Relaxed structures: Si5GeN8

In Si5GeN8, every N atom was replaced by P, As or Sb. Each began in the structure of Si5GeN8, and the atoms and the lattice relaxed within its symmetry.

Si5GeSb8 (Pm), unstable to distortion according to a learned potential, relaxed in PBE (VASP):
{"group": "Pm", "cell": {"a": 11.0, "b": 4.383, "c": 11.028, "beta": 119.16}, "sites": [["Ge", "1b", 0.8262, 0.5, 0.2023], ["Sb", "1a", 0.3337, 0, 0.6707], ["Sb", "1a", 0.4029, 0, 0.0498], ["Sb", "1a", 0.6406, 0, 0.5901], ["Sb", "1a", 0.956, 0, 0.3652], ["Sb", "1b", 0.0483, 0.5, 0.6457], ["Sb", "1b", 0.3572, 0.5, 0.4084], ["Sb", "1b", 0.5886, 0.5, 0.9432], ["Sb", "1b", 0.6673, 0.5, 0.33], ["Si", "1a", 0.1796, 0, 0.7937], ["Si", "1a", 0.2119, 0, 0.3979], ["Si", "1a", 0.607, 0, 0.8141], ["Si", "1b", 0.3936, 0.5, 0.1857], ["Si", "1b", 0.7869, 0.5, 0.603]]}
